Relaxed structures: MoNi2

In MoNi2, one Ni atom in 24 was replaced by Fe, Co or Pt. All runs used one cell of 36 atoms, in which the atoms and the lattice relaxed.

MoNi2 (P6/mmm), relaxed in PBEsol:
{"group": "P6/mmm", "cell": {"a": 4.049, "c": 2.504}, "sites": [["Mo", "1a", 0, 0, 0], ["Ni", "2d", "1/3", "2/3", 0.5]]}

Fe substituting for Ni in MoNi2 (P6/mmm), 1 in 24, spin-polarized, relaxed in PBEsol:
{"group": "P-6m2", "cell": {"a": 8.11, "c": 7.519}, "sites": [["Fe", "1c", "1/3", "2/3", 0], ["Mo", "1f", "2/3", "1/3", 0.5], ["Mo", "2i", "2/3", "1/3", 0.1677], ["Mo", "3k", 0.1674, 0.3347, 0.5], ["Mo", "6n", 0.1628, 0.3256, 0.1682], ["Ni", "1a", 0, 0, 0], ["Ni", "2g", 0, 0, 0.3351], ["Ni", "2h", "1/3", "2/3", 0.3272], ["Ni", "3j", 0.0045, 0.5023, 0], ["Ni", "3j", 0.3355, 0.1677, 0], ["Ni", "6n", 0.0012, 0.5006, 0.3323], ["Ni", "6n", 0.3342, 0.1671, 0.3341]]}

Fe substituting for Ni in MoNi2 (P6/mmm), 1 in 24, spin-polarized, relaxed in r2SCAN (doubtful):
{"group": "P-6m2", "cell": {"a": 8.153, "c": 7.539}, "sites": [["Fe", "1a", 0, 0, 0], ["Mo", "1d", "1/3", "2/3", 0.5], ["Mo", "2h", "1/3", "2/3", 0.1683], ["Mo", "3k", 0.3308, 0.1654, 0.5], ["Mo", "6n", 0.3448, 0.1724, 0.1693], ["Ni", "1e", "2/3", "1/3", 0], ["Ni", "2g", 0, 0, 0.3252], ["Ni", "2i", "2/3", "1/3", 0.3364], ["Ni", "3j", 0.003, 0.5015, 0], ["Ni", "3j", 0.1636, 0.3271, 0], ["Ni", "6n", 0.0013, 0.5007, 0.3346], ["Ni", "6n", 0.1659, 0.3318, 0.3318]]}

Co substituting for Ni in MoNi2 (P6/mmm), 1 in 24, relaxed in PBEsol:
{"group": "P-6m2", "cell": {"a": 8.096, "c": 7.517}, "sites": [["Co", "1a", 0, 0, 0], ["Mo", "1d", "1/3", "2/3", 0.5], ["Mo", "2h", "1/3", "2/3", 0.1666], ["Mo", "3k", 0.3339, 0.1669, 0.5], ["Mo", "6n", 0.3309, 0.1655, 0.1661], ["Ni", "1e", "2/3", "1/3", 0], ["Ni", "2g", 0, 0, 0.3339], ["Ni", "2i", "2/3", "1/3", 0.3327], ["Ni", "3j", 0.167, 0.3341, 0], ["Ni", "3j", 0.5002, 0.0005, 0], ["Ni", "6n", 0.1667, 0.3334, 0.3335], ["Ni", "6n", 0.5001, 0.0002, 0.3331]]}

Co substituting for Ni in MoNi2 (P6/mmm), 1 in 24, relaxed in r2SCAN:
{"group": "P-6m2", "cell": {"a": 8.133, "c": 7.532}, "sites": [["Co", "1d", "1/3", "2/3", 0.5], ["Mo", "1e", "2/3", "1/3", 0], ["Mo", "2i", "2/3", "1/3", 0.3334], ["Mo", "3j", 0.1663, 0.3327, 0], ["Mo", "6n", 0.1682, 0.3363, 0.334], ["Ni", "1b", 0, 0, 0.5], ["Ni", "2g", 0, 0, 0.1674], ["Ni", "2h", "1/3", "2/3", 0.1659], ["Ni", "3k", 0.3326, 0.1663, 0.5], ["Ni", "3k", 0.5005, 0.0011, 0.5], ["Ni", "6n", 0.333, 0.1665, 0.167], ["Ni", "6n", 0.5001, 0.0001, 0.1664]]}

Pt substituting for Ni in MoNi2 (P6/mmm), 1 in 24, relaxed in PBEsol:
{"group": "P-6m2", "cell": {"a": 8.137, "c": 7.535}, "sites": [["Mo", "1e", "2/3", "1/3", 0], ["Mo", "2i", "2/3", "1/3", 0.3324], ["Mo", "3j", 0.1662, 0.3323, 0], ["Mo", "6n", 0.164, 0.3281, 0.3318], ["Ni", "1b", 0, 0, 0.5], ["Ni", "2g", 0, 0, 0.1648], ["Ni", "2h", "1/3", "2/3", 0.1608], ["Ni", "3k", 0.3308, 0.1654, 0.5], ["Ni", "3k", 0.5055, 0.011, 0.5], ["Ni", "6n", 0.3331, 0.1666, 0.1663], ["Ni", "6n", 0.5003, 0.0006, 0.1663], ["Pt", "1d", "1/3", "2/3", 0.5]]}

Pt substituting for Ni in MoNi2 (P6/mmm), 1 in 24, relaxed in r2SCAN:
{"group": "P-6m2", "cell": {"a": 8.175, "c": 7.549}, "sites": [["Mo", "1d", "1/3", "2/3", 0.5], ["Mo", "2h", "1/3", "2/3", 0.1675], ["Mo", "3k", 0.3345, 0.1672, 0.5], ["Mo", "6n", 0.3388, 0.1694, 0.1682], ["Ni", "1e", "2/3", "1/3", 0], ["Ni", "2g", 0, 0, 0.3396], ["Ni", "2i", "2/3", "1/3", 0.3353], ["Ni", "3j", 0.1723, 0.3446, 0], ["Ni", "3j", 0.5013, 0.0027, 0], ["Ni", "6n", 0.1669, 0.3339, 0.3337], ["Ni", "6n", 0.5001, 0.0002, 0.3337], ["Pt", "1a", 0, 0, 0]]}
